Relaxed structures: Li8PbO6

One point defect at a time was put into Li8PbO6: O vacancy; Li interstitial. The perfect cell has 30 atoms. Its lattice was held, and the atoms relaxed.

A neutral O vacancy in Li8PbO6 (R-3), 30-atom cell, relaxed in PBEsol (VASP):
29
Lattice="4.7934 0 -2.7675 -4.7934 0 -2.7675 -1.5978 10.4296 -2.7675" pbc="T T T"
Li -1.551 7.153 -6.657
O -1.584 9.18 -6.719
Li 0.077 10.133 -5.98
Li -3.311 10.239 -5.935
Li 0.02 5.491 -5.584
Pb -3.19 5.219 -5.49
Li -1.634 8.562 -4.863
O -1.617 6.521 -4.762
Li -4.695 8.501 -4.784
Li 1.54 8.523 -4.699
Li 1.497 3.348 -4.59
O 1.574 6.434 -4.596
O -4.742 6.48 -4.639
O 1.609 1.335 -4.422
O -1.509 1.384 -4.354
Li -1.41 3.401 -4.424
Li -0.124 7.106 -3.775
O -3.197 9.027 -3.794
O -0.015 9.039 -3.838
O -3.153 3.922 -3.628
O 3.115 3.885 -3.552
Li -3.104 7.139 -3.641
Li 0.069 1.837 -3.546
Li -2.852 1.971 -3.377
O 0.063 3.823 -3.397
Li 2.788 1.989 -3.259
Li -1.668 5.108 -2.633
Li -0.076 3.461 -1.54
Pb -0.014 0.134 -0.296

A neutral O vacancy in Li8PbO6 (R-3), 30-atom cell, relaxed in vdW-DF-cx (SIESTA):
29
Lattice="4.8771 0 -2.8158 -4.8771 0 -2.8158 -1.6257 10.6082 -2.8158" pbc="T T T"
O -1.609 9.338 -6.809
Li -1.573 7.269 -6.745
Li 0.082 10.292 -6.02
Li -3.39 10.436 -5.96
Li 0.021 5.507 -5.672
Pb -3.245 5.311 -5.594
Li -4.793 8.659 -4.87
Li -1.672 8.71 -4.928
O -1.645 6.613 -4.813
Li 1.586 8.69 -4.766
Li 1.549 3.426 -4.685
O 1.61 6.544 -4.677
O -4.839 6.584 -4.727
O 1.658 1.342 -4.52
Li -1.443 3.473 -4.511
O -1.54 1.402 -4.438
O -3.259 9.184 -3.864
O -0.019 9.202 -3.918
Li -0.109 7.228 -3.848
O -3.226 3.986 -3.705
Li -3.187 7.258 -3.703
Li 0.081 1.856 -3.644
O 3.183 3.951 -3.617
Li -2.911 2 -3.456
O 0.069 3.887 -3.491
Li 2.83 2.021 -3.319
Li -1.67 5.265 -2.72
Li -0.085 3.519 -1.609
Pb -0.02 0.138 -0.286

A neutral Li interstitial in Li8PbO6 (R-3), 30-atom cell, spin-polarized, relaxed in PBEsol (VASP):
{"group": "R3", "cell": {"a": 5.535, "c": 31.289}, "sites": [["Li", "3a", 0, 0, 0.1822], ["Li", "3a", 0, 0, 0.2646], ["Li", "3a", 0, 0, 0.3399], ["Li", "3a", 0, 0, 0.6964], ["Li", "3a", 0, 0, 0.8347], ["Li", "9b", 0.0011, 0.2881, 0.9033], ["Li", "9b", 0.0034, 0.3067, 0.4073], ["Li", "9b", 0.0112, 0.7216, 0.6202], ["Li", "9b", 0.0311, 0.6846, 0.785], ["O", "9b", 0.0025, 0.6401, 0.8878], ["O", "9b", 0.0058, 0.3499, 0.1384], ["O", "9b", 0.0061, 0.656, 0.3901], ["O", "9b", 0.0403, 0.3511, 0.9647], ["Pb", "3a", 0, 0, 0.0123], ["Pb", "3a", 0, 0, 0.5123]]}

A neutral Li interstitial in Li8PbO6 (R-3), 30-atom cell, spin-polarized, relaxed in vdW-DF-cx (SIESTA):
{"group": "R3", "cell": {"a": 5.632, "c": 31.825}, "sites": [["Li", "3a", 0, 0, 0.1641], ["Li", "3a", 0, 0, 0.3057], ["Li", "3a", 0, 0, 0.6587], ["Li", "3a", 0, 0, 0.7358], ["Li", "3a", 0, 0, 0.8186], ["Li", "9b", 0.0019, 0.2887, 0.0967], ["Li", "9b", 0.0124, 0.6502, 0.5483], ["Li", "9b", 0.0284, 0.3583, 0.2598], ["Li", "9b", 0.055, 0.6781, 0.046], ["O", "9b", 0.0148, 0.3383, 0.195], ["O", "9b", 0.0154, 0.6763, 0.9438], ["O", "9b", 0.0175, 0.3727, 0.3683], ["O", "9b", 0.0297, 0.6917, 0.4451], ["Pb", "3a", 0, 0, 0.4876], ["Pb", "3a", 0, 0, 0.9879]]}
